Relaxed structures: In4NAs3

Biaxial strain was applied to In4NAs3 in the (10-10) plane. Positive strain is tensile. Indices refer to the conventional cell of the ordered crystal (R3m). The atoms and the rest of the lattice relaxed, so that the only stress is the imposed one.

In4NAs3 (R3m), -2.4% biaxial strain in the (10-10) plane, relaxed in LDA:
{"group": "Cm", "cell": {"a": 7.228, "b": 3.966, "c": 13.287, "beta": 99.3}, "sites": [["As", "2a", 0.0004, 0.5, 0.5014], ["As", "2a", 0.2521, 0.5, 0.234], ["As", "2a", 0.2526, 0, 0.7682], ["In", "2a", 0.0559, 0, 0.1597], ["In", "2a", 0.0572, 0.5, 0.6965], ["In", "2a", 0.3044, 0.5, 0.4283], ["In", "2a", 0.3294, 0, 0.9641], ["N", "2a", 0.4979, 0.5, 0.9978]]}

In4NAs3 (R3m), -1.2% biaxial strain in the (10-10) plane, relaxed in LDA:
{"group": "Cm", "cell": {"a": 7.129, "b": 4.015, "c": 13.464, "beta": 99.61}, "sites": [["As", "2a", 0.001, 0.5, 0.5019], ["As", "2a", 0.248, 0.5, 0.2347], ["As", "2a", 0.2552, 0, 0.7685], ["In", "2a", 0.0537, 0, 0.1592], ["In", "2a", 0.0618, 0.5, 0.6958], ["In", "2a", 0.3071, 0.5, 0.4276], ["In", "2a", 0.3243, 0, 0.9637], ["N", "2a", 0.499, 0.5, 0.9986]]}

In4NAs3 (R3m), +1.2% biaxial strain in the (10-10) plane, relaxed in LDA:
{"group": "Cm", "cell": {"a": 6.958, "b": 4.113, "c": 13.817, "beta": 100.18}, "sites": [["As", "2a", 0.2436, 0.5, 0.2309], ["As", "2a", 0.257, 0, 0.7644], ["As", "2a", 0.4998, 0, 0.4975], ["In", "2a", 0.181, 0.5, 0.037], ["In", "2a", 0.1895, 0, 0.5736], ["In", "2a", 0.4328, 0, 0.3055], ["In", "2a", 0.447, 0.5, 0.8417], ["N", "2a", 0.4993, 0.5, 0.9994]]}

In4NAs3 (R3m), +2.4% biaxial strain in the (10-10) plane, relaxed in LDA:
{"group": "Cm", "cell": {"a": 6.884, "b": 4.161, "c": 13.992, "beta": 100.47}, "sites": [["As", "2a", 0.0006, 0.5, 0.4974], ["As", "2a", 0.2442, 0.5, 0.2307], ["As", "2a", 0.2583, 0, 0.7641], ["In", "2a", 0.1825, 0.5, 0.0372], ["In", "2a", 0.1883, 0, 0.574], ["In", "2a", 0.4315, 0, 0.306], ["In", "2a", 0.4463, 0.5, 0.8421], ["N", "2a", 0.4984, 0.5, 0.9985]]}

In4NAs3 (R3m), +2.4% biaxial strain in the (10-10) plane, other dimensions held, relaxed in LDA:
{"group": "Cm", "cell": {"a": 7.039, "b": 4.161, "c": 13.96, "beta": 99.68}, "sites": [["As", "2a", 0.2426, 0.5, 0.2354], ["As", "2a", 0.2552, 0, 0.7683], ["As", "2a", 0.4995, 0, 0.502], ["In", "2a", 0.0535, 0, 0.1586], ["In", "2a", 0.067, 0.5, 0.6945], ["In", "2a", 0.3109, 0.5, 0.4266], ["In", "2a", 0.3188, 0, 0.9628], ["N", "2a", 0.0026, 0, 0.0019]]}
